Relaxed structures: Na3OCl

One point defect at a time was put into Na3OCl: Cl vacancy; O interstitial; Li interstitial. The perfect cell has 40 atoms. Its lattice was held, and the atoms relaxed.

A neutral Cl vacancy in Na3OCl (Pm-3m), 40-atom cell, spin-polarized, relaxed in r2SCAN (VASP):
{"group": "Pm-3m", "cell": {"a": 8.915}, "sites": [["Cl", "1b", 0.5, 0.5, 0.5], ["Cl", "3c", 0, 0.5, 0.5], ["Cl", "3d", 0, 0, 0.5], ["Na", "12i", 0, 0.2517, 0.2517], ["Na", "12j", 0.2499, 0.2499, 0.5], ["O", "8g", 0.2502, 0.2502, 0.2502]]}

A neutral Cl vacancy in Na3OCl (Pm-3m), 40-atom cell, spin-polarized, relaxed in PBEsol (VASP):
{"group": "Pm-3m", "cell": {"a": 8.965}, "sites": [["Cl", "1b", 0.5, 0.5, 0.5], ["Cl", "3c", 0, 0.5, 0.5], ["Cl", "3d", 0, 0, 0.5], ["Na", "12i", 0, 0.2529, 0.2529], ["Na", "12j", 0.2501, 0.2501, 0.5], ["O", "8g", 0.25, 0.25, 0.25]]}

A neutral O interstitial in Na3OCl (Pm-3m), 40-atom cell, spin-polarized, relaxed in r2SCAN (VASP):
{"group": "P4/mmm", "cell": {"a": 8.915, "c": 8.915}, "sites": [["Cl", "2g", 0, 0, 0.2961], ["Cl", "2h", 0.5, 0.5, 0.2432], ["Cl", "4i", 0, 0.5, 0.2444], ["Na", "4l", 0, 0.2502, 0], ["Na", "4m", 0, 0.2447, 0.5], ["Na", "4n", 0.251, 0.5, 0], ["Na", "4o", 0.25, 0.5, 0.5], ["Na", "8r", 0.2464, 0.2464, 0.2515], ["O", "1a", 0, 0, 0], ["O", "4j", 0.2532, 0.2532, 0], ["O", "4k", 0.2522, 0.2522, 0.5]]}

A neutral O interstitial in Na3OCl (Pm-3m), 40-atom cell, spin-polarized, relaxed in PBEsol (VASP):
{"group": "P4/mmm", "cell": {"a": 8.965, "c": 8.965}, "sites": [["Cl", "2g", 0, 0, 0.2915], ["Cl", "2h", 0.5, 0.5, 0.2448], ["Cl", "4i", 0, 0.5, 0.2453], ["Na", "4l", 0, 0.2499, 0], ["Na", "4m", 0, 0.2454, 0.5], ["Na", "4n", 0.2504, 0.5, 0], ["Na", "4o", 0.2501, 0.5, 0.5], ["Na", "8r", 0.2474, 0.2474, 0.251], ["O", "1a", 0, 0, 0], ["O", "4j", 0.2535, 0.2535, 0], ["O", "4k", 0.2519, 0.2519, 0.5]]}

A neutral Li interstitial in Na3OCl (Pm-3m), 40-atom cell, relaxed in r2SCAN (VASP):
{"group": "P4/mmm", "cell": {"a": 8.915, "c": 8.915}, "sites": [["Cl", "2g", 0, 0, 0.2623], ["Cl", "2h", 0.5, 0.5, 0.2357], ["Cl", "4i", 0, 0.5, 0.2507], ["Li", "1a", 0, 0, 0], ["Na", "4l", 0, 0.3043, 0], ["Na", "4m", 0, 0.2524, 0.5], ["Na", "4n", 0.2677, 0.5, 0], ["Na", "4o", 0.2513, 0.5, 0.5], ["Na", "8r", 0.2451, 0.2451, 0.2507], ["O", "4j", 0.2422, 0.2422, 0], ["O", "4k", 0.2499, 0.2499, 0.5]]}

A neutral Li interstitial in Na3OCl (Pm-3m), 40-atom cell, relaxed in PBEsol (VASP):
{"group": "P4/mmm", "cell": {"a": 8.965, "c": 8.965}, "sites": [["Cl", "2g", 0, 0, 0.2598], ["Cl", "2h", 0.5, 0.5, 0.236], ["Cl", "4i", 0, 0.5, 0.2507], ["Li", "1a", 0, 0, 0], ["Na", "4l", 0, 0.3031, 0], ["Na", "4m", 0, 0.253, 0.5], ["Na", "4n", 0.2669, 0.5, 0], ["Na", "4o", 0.2513, 0.5, 0.5], ["Na", "8r", 0.2457, 0.2457, 0.2506], ["O", "4j", 0.2426, 0.2426, 0], ["O", "4k", 0.2497, 0.2497, 0.5]]}
